Relaxed structures: Ru2CoNiAl4

One point defect at a time was put into Ru2CoNiAl4: Co vacancy; Ni-on-Co antisite; Co-on-Ni antisite. The perfect cell has 32 atoms. Its lattice was held, and the atoms relaxed.

Ru2CoNiAl4 (R-3m), relaxed in PBEsol (VASP):
{"group": "R-3m", "cell": {"a": 4.118, "c": 20.157}, "sites": [["Al", "6c", 0, 0, 0.1235], ["Al", "6c", 0, 0, 0.3736], ["Co", "3a", 0, 0, 0], ["Ni", "3b", 0, 0, 0.5], ["Ru", "6c", 0, 0, 0.2487]]}

A neutral Co vacancy in Ru2CoNiAl4 (R-3m), 32-atom cell, relaxed in PBEsol (VASP):
{"group": "R-3m", "cell": {"a": 8.236, "c": 20.157}, "sites": [["Al", "6c", 0, 0, 0.1216], ["Al", "6c", 0, 0, 0.3727], ["Al", "18h", 0.0022, 0.5011, 0.8767], ["Al", "18h", 0.0032, 0.5016, 0.6269], ["Co", "9e", 0, 0.5, 0], ["Ni", "3b", 0, 0, 0.5], ["Ni", "9d", 0, 0.5, 0.5], ["Ru", "6c", 0, 0, 0.2486], ["Ru", "18h", 0.0028, 0.5014, 0.248]]}

A neutral Ni-on-Co antisite in Ru2CoNiAl4 (R-3m), 32-atom cell, relaxed in PBEsol (VASP):
{"group": "R-3m", "cell": {"a": 8.236, "c": 20.157}, "sites": [["Al", "6c", 0, 0, 0.1247], ["Al", "6c", 0, 0, 0.3739], ["Al", "18h", 0.0008, 0.5004, 0.1235], ["Al", "18h", 0.0032, 0.5016, 0.3739], ["Co", "9e", 0, 0.5, 0], ["Ni", "3a", 0, 0, 0], ["Ni", "3b", 0, 0, 0.5], ["Ni", "9d", 0, 0.5, 0.5], ["Ru", "6c", 0, 0, 0.2488], ["Ru", "18h", 0.0017, 0.5009, 0.7509]]}

A neutral Co-on-Ni antisite in Ru2CoNiAl4 (R-3m), 32-atom cell, relaxed in PBEsol (VASP):
{"group": "R-3m", "cell": {"a": 8.236, "c": 20.157}, "sites": [["Al", "6c", 0, 0, 0.1251], ["Al", "6c", 0, 0, 0.3765], ["Al", "18h", 0.0001, 0.5001, 0.8736], ["Al", "18h", 0.0038, 0.5019, 0.624], ["Co", "3a", 0, 0, 0], ["Co", "3b", 0, 0, 0.5], ["Co", "9d", 0, 0.5, 0.5], ["Ni", "9e", 0, 0.5, 0], ["Ru", "6c", 0, 0, 0.2513], ["Ru", "18h", 0.0016, 0.5008, 0.2508]]}
